Relaxed structures: B

In pure B, one B atom in 48 (7-fold site) was replaced by Cr or Pt. All runs used one cell of 48 atoms, in which the atoms and the lattice relaxed.

Cr substituting for B (7-fold site) in B (R-3m), 1 in 48, spin-polarized, relaxed in r2SCAN (VASP):
48
Lattice="5.0109 -2.8931 4.1549 -4.9622 -2.7683 4.1816 0.0837 -5.6815 -4.1816" pbc="T T T"
B -0.9 -6.372 -2.405
B 1.116 -6.277 -2.359
B 0.19 -4.485 -2.405
B 1.764 -6.652 -0.715
B -1.459 -6.626 -0.742
B 0.13 -3.873 -0.742
B 2.669 -8.967 0.707
B -2.408 -8.883 0.741
B -0.612 -6.322 0.671
B 4.221 -6.278 0.707
B -3.99 -5.996 0.742
B 0.29 -4.759 0.671
B -1.68 -1.997 0.742
B 1.611 -1.923 0.741
B 1.089 -6.262 0.75
Cr -1.662 -4.674 1.295
B -0.931 -9.082 1.755
B 1.212 -8.999 1.785
B 0.138 -7.41 1.791
B 3.52 -5 1.785
B 1.608 -4.864 1.791
B 2.522 -3.103 1.755
B -3.664 -4.564 1.864
B -2.758 -2.995 1.864
B -1.376 -6.54 2.335
B 0.097 -3.988 2.335
B 2.729 -8.287 2.372
B -2.354 -8.245 2.405
B 3.663 -6.67 2.372
B 1.516 -6.509 2.432
B -3.363 -6.301 2.384
B -1.103 -2.387 2.384
B 1.085 -2.289 2.405
B -1.454 -9.43 3.428
B -0.842 -5.147 3.377
B 2.561 -2.475 3.428
B 1.787 -9.335 3.464
B 0.027 -6.657 3.454
B 4.1 -5.33 3.464
B -4.122 -5.063 3.495
B 0.9 -5.145 3.454
B -2.555 -2.348 3.495
B -1.584 -4.719 4.847
B -0.028 -7.467 4.919
B 1.574 -4.692 4.919
B -0.968 -5.074 6.538
B -0.109 -6.828 6.609
B 0.98 -4.942 6.609

Cr substituting for B (7-fold site) in B (R-3m), 1 in 48, spin-polarized, relaxed in PBEsol (GPAW):
48
Lattice="4.983 -2.8769 4.1493 -4.9329 -2.752 4.1747 0.0832 -5.648 -4.1747" pbc="T T T"
B -0.883 -6.327 -2.403
B 1.1 -6.235 -2.355
B 0.188 -4.471 -2.403
B -1.45 -6.581 -0.743
B 1.748 -6.609 -0.717
B 0.125 -3.854 -0.743
B 2.653 -8.912 0.711
B -2.393 -8.826 0.745
B -0.606 -6.287 0.676
B 4.195 -6.242 0.711
B -3.962 -5.959 0.745
B 0.292 -4.731 0.676
B -1.67 -1.989 0.745
B 1.598 -1.914 0.745
B 1.094 -6.232 0.76
Cr -1.65 -4.647 1.283
B -0.913 -9.02 1.751
B 1.195 -8.946 1.783
B 0.141 -7.373 1.794
B 3.495 -4.962 1.783
B 1.606 -4.835 1.794
B 2.505 -3.099 1.751
B -3.634 -4.54 1.863
B -2.735 -2.983 1.863
B -1.372 -6.499 2.325
B 0.092 -3.962 2.325
B -2.344 -8.183 2.402
B 2.71 -8.234 2.368
B 3.636 -6.63 2.368
B 1.531 -6.484 2.438
B -3.325 -6.27 2.38
B -1.082 -2.386 2.38
B 1.065 -2.278 2.402
B -1.443 -9.37 3.418
B 0.029 -6.621 3.445
B -0.846 -5.111 3.358
B 0.899 -5.115 3.445
B 2.543 -2.465 3.418
B 1.774 -9.279 3.456
B 4.073 -5.297 3.456
B -4.098 -5.032 3.488
B -2.54 -2.335 3.488
B -1.573 -4.692 4.841
B -0.028 -7.416 4.917
B 1.559 -4.668 4.917
B -0.961 -5.045 6.526
B -0.102 -6.772 6.603
B 0.964 -4.926 6.603

Pt substituting for B (7-fold site) in B (R-3m), 1 in 48, relaxed in r2SCAN (VASP):
48
Lattice="5.0155 -2.8957 4.1575 -5.0081 -2.8351 4.189 0.0488 -5.7547 -4.189" pbc="T T T"
B 1.104 -6.364 -2.4
B -0.978 -6.316 -2.404
B 0.021 -4.585 -2.404
B -2.486 -8.12 -0.702
B -1.546 -6.652 -0.732
B 1.711 -6.714 -0.745
B 0.028 -3.925 -0.732
B 0.83 -2.377 -0.702
B -2.458 -9.025 0.711
B 2.576 -9.015 0.709
B -0.677 -6.41 0.67
B 1.028 -6.32 0.727
B 4.136 -6.313 0.709
B -4.148 -6.216 0.732
B 0.253 -4.798 0.67
B -1.65 -1.889 0.732
B 1.628 -1.948 0.711
Pt -1.683 -4.755 1.534
B -0.992 -9.217 1.764
B 1.117 -9.145 1.779
B 0.125 -7.499 1.784
B 3.519 -4.985 1.779
B -3.711 -4.862 1.835
B 1.598 -4.949 1.784
B 2.527 -3.122 1.764
B -2.604 -2.945 1.835
B -1.399 -6.75 2.349
B 0.186 -4.003 2.349
B -2.437 -8.367 2.384
B 2.593 -8.351 2.395
B 3.569 -6.66 2.395
B 1.514 -6.601 2.424
B -3.564 -6.538 2.386
B 1.068 -2.296 2.384
B -1.08 -2.234 2.386
B -1.554 -9.556 3.432
B 0.015 -6.767 3.445
B -0.838 -5.243 3.446
B 0.909 -5.219 3.445
B 2.539 -2.466 3.432
B 1.684 -9.49 3.465
B 4.101 -5.303 3.465
B -0.054 -7.599 4.906
B -1.616 -4.793 4.876
B 1.595 -4.743 4.906
B -0.085 -6.936 6.583
B -1.011 -5.143 6.561
B 1.005 -5.048 6.583

Pt substituting for B (7-fold site) in B (R-3m), 1 in 48, relaxed in PBEsol (GPAW):
48
Lattice="4.9912 -2.8817 4.1515 -4.9809 -2.8159 4.183 0.0518 -5.7215 -4.183" pbc="T T T"
B -0.96 -6.285 -2.401
B 1.086 -6.319 -2.397
B 0.034 -4.564 -2.401
B -2.472 -8.075 -0.702
B 1.703 -6.675 -0.746
B -1.531 -6.613 -0.738
B 0.033 -3.905 -0.738
B 0.828 -2.358 -0.702
B -2.442 -8.968 0.716
B 2.569 -8.962 0.713
B -0.664 -6.381 0.667
B 1.037 -6.29 0.736
B 4.117 -6.281 0.713
B -4.118 -6.171 0.734
B 0.265 -4.772 0.667
B -1.643 -1.885 0.734
B 1.616 -1.939 0.716
Pt -1.666 -4.73 1.513
B -0.971 -9.154 1.76
B 1.109 -9.09 1.777
B 0.127 -7.463 1.786
B 3.498 -4.953 1.777
B 1.597 -4.916 1.786
B -3.687 -4.812 1.835
B 2.513 -3.12 1.76
B -2.606 -2.938 1.835
B -1.398 -6.709 2.346
B 0.182 -3.972 2.346
B -2.425 -8.309 2.382
B 2.587 -8.298 2.39
B 1.521 -6.57 2.427
B 3.55 -6.629 2.39
B -3.517 -6.496 2.383
B 1.055 -2.283 2.382
B -1.061 -2.244 2.383
B -1.536 -9.496 3.422
B 0.019 -6.729 3.437
B -0.837 -5.208 3.431
B 0.908 -5.189 3.437
B 2.527 -2.459 3.422
B 1.68 -9.431 3.456
B 4.078 -5.277 3.456
B -0.054 -7.547 4.904
B -1.605 -4.765 4.87
B 1.58 -4.717 4.904
B -1 -5.114 6.55
B -0.083 -6.876 6.579
B 0.984 -5.027 6.579
